Relaxed structures: TlTaF6

Films of TlTaF6 with (11-20) faces were cut to different thicknesses. Each has the bulk's composition, and bare surfaces. Indices refer to the conventional cell of the ordered crystal (R-3m). The in-plane lattice was held at the bulk's, and all atoms relaxed.

TlTaF6 (R-3m), relaxed in PBEsol (Quantum ESPRESSO):
{"group": "R-3m", "cell": {"a": 7.764, "c": 7.822}, "sites": [["F", "18h", 0.1044, 0.5522, 0.3099], ["Ta", "3b", 0, 0, 0.5], ["Tl", "3a", 0, 0, 0]]}

The (11-20) surface of TlTaF6 (R-3m), 3.9 Å film, relaxed in PBEsol (Quantum ESPRESSO):
8
Lattice="5.1867 0.002 0 -1.2563 6.7619 0 0 0 15.6798" pbc="T T F"
F 3.416 1.097 6.518
F 0.514 5.667 6.518
Ta 2.593 0.001 7.84
F 1.107 1.2 7.84
Tl -0.628 3.381 7.84
F 2.824 5.564 7.84
F 3.416 1.097 9.161
F 0.514 5.667 9.161

The (11-20) surface of TlTaF6 (R-3m), 7.8 Å film, relaxed in PBEsol (Quantum ESPRESSO):
16
Lattice="5.1867 0.002 0 -1.2563 6.7619 0 0 0 19.556" pbc="T T F"
F 3.729 0.799 6.401
F 0.201 5.965 6.401
Ta 2.593 0.001 7.659
F 1.577 1.611 7.728
F 2.353 5.152 7.728
Tl -0.628 3.381 8.21
F 3.726 0.715 9.063
F 0.205 6.049 9.063
F 0.833 2.668 10.493
F 3.098 4.096 10.493
Tl 0 0 11.346
F 2.981 1.772 11.828
F 0.949 4.992 11.828
Ta 1.965 3.382 11.897
F 0.829 2.584 13.155
F 3.101 4.18 13.155

The (11-20) surface of TlTaF6 (R-3m), 11.6 Å film, relaxed in PBEsol (Quantum ESPRESSO):
24
Lattice="5.1867 0.002 0 -1.2563 6.7619 0 0 0 23.4323" pbc="T T F"
F 3.714 0.815 6.466
F 0.217 5.948 6.466
Ta 2.593 0.001 7.743
F 1.565 1.609 7.765
F 2.365 5.155 7.765
Tl -0.628 3.381 7.962
F 3.727 0.719 9.12
F 0.204 6.045 9.12
F 0.74 2.788 10.384
F 3.19 3.976 10.384
Tl 0 0 11.716
F 2.749 1.651 11.716
Ta 1.965 3.382 11.716
F 1.181 5.112 11.716
F 0.74 2.788 13.049
F 3.19 3.976 13.049
F 3.727 0.719 14.313
F 0.204 6.045 14.313
Tl -0.628 3.381 15.471
Ta 2.593 0.001 15.689
F 1.565 1.609 15.667
F 2.365 5.155 15.667
F 3.714 0.815 16.967
F 0.217 5.948 16.967
